AuGaS2 (P-3m1)

AuGaS2 was built from AuAlTe2 (P-3m1; itself made from NiTe by substitution) by replacing Al by Ga, then replacing Te by S.

How was it computed?
We optimised the atoms and lattice with plane-wave r2SCAN in VASP, keeping the symmetry. We then ran LDA (Quantum ESPRESSO) on the result. For comparison we relaxed it with PBEsol (GPAW) and the machine-learned potential PET-OMat-S.

Computing times, on virtual CPUs of a shared Intel Xeon server
Method | k-points | One run
r2SCAN (VASP) | 12×12×6 | not given
r2SCAN (GPAW) | 12×12×6 | 45 s on 8 CPUs
PBEsol (GPAW) | 12×12×6 | 61 s on 2 CPUs
LDA (Quantum ESPRESSO) | 12×12×6 | not given
r2SCAN+SOC (VASP) | 12×12×6 | not given
PET-OMat-S | n/a | under 1 s on 1 CPU
One run is the wall time to compute the 4-atom cell from scratch, at fixed geometry with those k-points, plus any analysis of its bands, orbitals and charges, which differs between methods.

A machine-learned potential finds that this structure, once disturbed, distorts and gains at least 312 meV per atom. The formation energy's elemental references include the S8 molecule. The Fermi velocity is from interpolated bands, which at times puts it 10 to 20% too low. The density of states is a broadened average over interpolated bands, and can be 20% or more from the value at the Fermi level itself.

Where are the atoms?
data_AuGaS2
_symmetry_space_group_name_H-M 'P-3m1'
_symmetry_Int_Tables_number 164
_cell_length_a 3.541
_cell_length_b 3.541
_cell_length_c 6.6
_cell_angle_alpha 90
_cell_angle_beta 90
_cell_angle_gamma 120
loop_
_atom_site_label
_atom_site_fract_x
_atom_site_fract_y
_atom_site_fract_z
Ga1 0 0 0
S1 0.3333 0.6667 0.2144
Au1 0 0 0.5

What is known of its stability?
At 0 K, PET-OMat-S finds it unstable against strain.

What does the calculation predict?
Method | Formation energy (eV/atom) | Volume per atom (Å³) | Density of states at E_F (states/eV per atom) | Mean Fermi velocity (10⁵ m/s)
r2SCAN | −0.149 | 17.92 | 0.24 | 3.5
PBEsol | −0.154 | 17.52 | 0.33 | 4.4
PET-OMat-S | −0.071 | 18.36 | n/a | n/a
LDA | n/a | n/a | 0.32 | 3.9

It has no band gap in r2SCAN, and the states at the Fermi level are mainly S p and Au d.